Relaxed structures: CaPdRhGe2

One point defect at a time was put into CaPdRhGe2: Rh vacancy; Pd vacancy; Ca interstitial. The perfect cell has 25 atoms. Its lattice was held, and the atoms relaxed.

A neutral Rh vacancy in CaPdRhGe2 (I-4m2), 25-atom cell, relaxed in r2SCAN:
{"group": "I-4", "cell": {"a": 9.343, "c": 10.416}, "sites": [["Ca", "2a", 0, 0, 0], ["Ca", "8g", 0.1011, 0.699, 0.5012], ["Ge", "4e", 0, 0, 0.3768], ["Ge", "8g", 0.0971, 0.7021, 0.1212], ["Ge", "8g", 0.0973, 0.6913, 0.8699], ["Pd", "2c", 0, 0.5, 0.25], ["Pd", "8g", 0.0989, 0.195, 0.7502], ["Rh", "8g", 0.1061, 0.2016, 0.2503]]}

A neutral Rh vacancy in CaPdRhGe2 (I-4m2), 25-atom cell, relaxed in PBEsol:
{"group": "I-4", "cell": {"a": 9.245, "c": 10.424}, "sites": [["Ca", "2c", 0, 0.5, 0.25], ["Ca", "8g", 0.1026, 0.2005, 0.7494], ["Ge", "4f", 0, 0.5, 0.6276], ["Ge", "8g", 0.0948, 0.1851, 0.1175], ["Ge", "8g", 0.0963, 0.2011, 0.3691], ["Pd", "2b", 0, 0, 0.5], ["Pd", "8g", 0.0994, 0.6934, 0.0014], ["Rh", "8g", 0.1069, 0.7017, 0.5]]}

A neutral Pd vacancy in CaPdRhGe2 (I-4m2), 25-atom cell, relaxed in r2SCAN:
{"group": "I-4", "cell": {"a": 9.343, "c": 10.416}, "sites": [["Ca", "2d", 0, 0.5, 0.75], ["Ca", "8g", 0.1032, 0.2004, 0.2496], ["Ge", "4f", 0, 0.5, 0.1276], ["Ge", "8g", 0.0896, 0.1738, 0.893], ["Ge", "8g", 0.0956, 0.1989, 0.6311], ["Pd", "8g", 0.1077, 0.7012, 0.5019], ["Rh", "2b", 0, 0, 0.5], ["Rh", "8g", 0.1005, 0.6916, 0.9976]]}

A neutral Pd vacancy in CaPdRhGe2 (I-4m2), 25-atom cell, relaxed in PBEsol:
{"group": "I-4", "cell": {"a": 9.245, "c": 10.424}, "sites": [["Ca", "2d", 0, 0.5, 0.75], ["Ca", "8g", 0.1044, 0.2017, 0.2509], ["Ge", "4f", 0, 0.5, 0.1279], ["Ge", "8g", 0.087, 0.1673, 0.8955], ["Ge", "8g", 0.0951, 0.1979, 0.6333], ["Pd", "8g", 0.1084, 0.7016, 0.5024], ["Rh", "2b", 0, 0, 0.5], ["Rh", "8g", 0.101, 0.6899, 0.9964]]}

A neutral Ca interstitial in CaPdRhGe2 (I-4m2), 25-atom cell, relaxed in r2SCAN:
26
Lattice="6.2676 2.0892 5.208 -2.0892 6.2676 5.208 2.0892 -6.2676 5.208" pbc="T T T"
Rh 2.028 0.05 2.547
Pd 0.046 2.171 2.888
Ge 0.243 0.022 4.127
Ca 2.126 2.108 5.238
Ca 2.027 -1.986 5.388
Ge 4.217 0.08 6.39
Ge 4.023 -4.123 6.513
Ge 4.19 4.082 6.453
Ge -0.095 4.243 6.485
Rh 5.568 2.123 6.737
Rh -0.122 2.055 7.675
Rh 4.165 -1.954 7.807
Pd 2.096 0.032 7.782
Pd 1.989 4.092 7.81
Pd 6.352 -0.03 8.043
Ca 3.902 2.02 8.497
Ge 1.997 6.177 9.048
Ge 6.212 -2.127 9.137
Ge 2.129 -2.004 9.161
Ge 1.454 2.217 9.388
Ca 4.141 4.379 10.592
Ca 4.201 -0.228 10.667
Ge 6.218 2.006 11.724
Pd 4.063 2.079 12.927
Rh 6.218 -0.163 12.997
Ca 6.268 1.928 14.904

A neutral Ca interstitial in CaPdRhGe2 (I-4m2), 25-atom cell, relaxed in PBEsol:
26
Lattice="6.2019 2.0673 5.2122 -2.0673 6.2019 5.2122 2.0673 -6.2019 5.2122" pbc="T T T"
Rh 2.005 0.054 2.563
Pd 0.033 2.142 2.909
Ge 0.241 0.019 4.157
Ca 2.1 2.091 5.248
Ca 2.012 -1.977 5.397
Ge 4.184 0.082 6.402
Ge 3.957 -4.086 6.512
Ge 4.149 4.037 6.453
Ge -0.13 4.218 6.479
Rh 5.57 2.098 6.709
Rh -0.12 2.04 7.661
Rh 4.127 -1.943 7.814
Pd 2.085 0.046 7.791
Pd 1.954 4.054 7.798
Pd 6.27 -0.026 8.077
Ca 3.885 2.025 8.468
Ge 1.973 6.105 9.081
Ge 6.159 -2.118 9.162
Ge 2.105 -1.973 9.177
Ge 1.456 2.185 9.379
Ca 4.09 4.313 10.605
Ca 4.147 -0.208 10.665
Ge 6.156 1.969 11.746
Pd 4.011 2.053 12.943
Rh 6.152 -0.169 13.017
Ca 6.188 1.911 14.882
